Orthorhombic Fe3CoNi2 from first principles

The starting structure is that of NiFe (P4/mmm), with 1/3 of the Ni replaced by Co in one ordered arrangement.

Method
We optimised the atoms and lattice with plane-wave PBE, keeping the symmetry. For comparison we relaxed it with the machine-learned potential PET-OMat-S.

Computing times, on virtual CPUs of a shared Intel Xeon (Granite Rapids) server
Method | k-points | One run
PBE | 16×11×5 | 42 s on 16 CPUs
PET-OMat-S | n/a | under 1 s on 1 CPU
One run is the wall time to compute the 6-atom cell from scratch, at fixed geometry with those k-points, plus any analysis of its bands, orbitals and charges, which differs between methods.

The density of states is a broadened average over interpolated bands, and can be 20% or more from the value at the Fermi level itself. Bulk Fe3CoNi2 was computed with parallel spins. At its relaxed geometry under PBE, one antiparallel start ends about 30 meV per magnetic atom higher, and no other order was tried.

Properties
Property | Method and value
Formation energy (eV/atom) | PBE gives −0.024, PET-OMat-S gives −0.023
Spin moment per atom (μB) | PBE gives 1.77
Volume per atom (Å³) | PBE gives 11.33, PET-OMat-S gives 11.22
Bulk modulus (GPa) | PET-OMat-S gives 157
Density of states at E_F (states/eV per atom) | PBE gives 0.88

It has no band gap in PBE, and the states at the Fermi level are mainly Fe d, Co d and Ni d.

Stability
At 0 K, PET-OMat-S finds no imaginary vibration in a supercell of 48 atoms.

Structure
The crystal is orthorhombic (Pmmm). Its primitive cell in POSCAR format:
Fe3CoNi2
1.0
2.5169 0 0
0 3.5473 0
0 0 7.6146
Fe Co Ni
3 1 2
Direct
0 0 0.6664
0 0 0.3336
0 0 0
0.5 0.5 0.5
0.5 0.5 0.166
0.5 0.5 0.834